Relaxed structures: IrCoAl2

A uniaxial stress strained IrCoAl2 along [110]. Positive strain is tensile. The atoms and the rest of the lattice relaxed, so that the only stress is the imposed one.

IrCoAl2 (P4/mmm), -2% uniaxial strain along [110], spin-polarized, relaxed in PBEsol (VASP):
{"group": "Cmmm", "cell": {"a": 4.05, "b": 4.146, "c": 5.833}, "sites": [["Al", "4k", 0, 0, 0.2656], ["Co", "2c", 0, 0.5, 0.5], ["Ir", "2b", 0, 0.5, 0]]}

IrCoAl2 (P4/mmm), -1% uniaxial strain along [110], spin-polarized, relaxed in PBEsol (VASP):
{"group": "Cmmm", "cell": {"a": 4.091, "b": 4.139, "c": 5.811}, "sites": [["Al", "4k", 0, 0, 0.2655], ["Co", "2c", 0, 0.5, 0.5], ["Ir", "2b", 0, 0.5, 0]]}

IrCoAl2 (P4/mmm), +1% uniaxial strain along [110], spin-polarized, relaxed in PBEsol (VASP):
{"group": "Cmmm", "cell": {"a": 4.125, "b": 4.173, "c": 5.775}, "sites": [["Al", "4k", 0, 0, 0.2651], ["Co", "2c", 0, 0.5, 0.5], ["Ir", "2b", 0, 0.5, 0]]}

IrCoAl2 (P4/mmm), +2% uniaxial strain along [110], spin-polarized, relaxed in PBEsol (VASP):
{"group": "Cmmm", "cell": {"a": 4.118, "b": 4.215, "c": 5.759}, "sites": [["Al", "4k", 0, 0, 0.2649], ["Co", "2c", 0, 0.5, 0.5], ["Ir", "2b", 0, 0.5, 0]]}

IrCoAl2 (P4/mmm), +2% uniaxial strain along [110], other dimensions held, spin-polarized, relaxed in PBEsol (VASP):
{"group": "Cmmm", "cell": {"a": 4.132, "b": 4.215, "c": 5.792}, "sites": [["Al", "4k", 0, 0, 0.2648], ["Co", "2c", 0, 0.5, 0.5], ["Ir", "2b", 0, 0.5, 0]]}
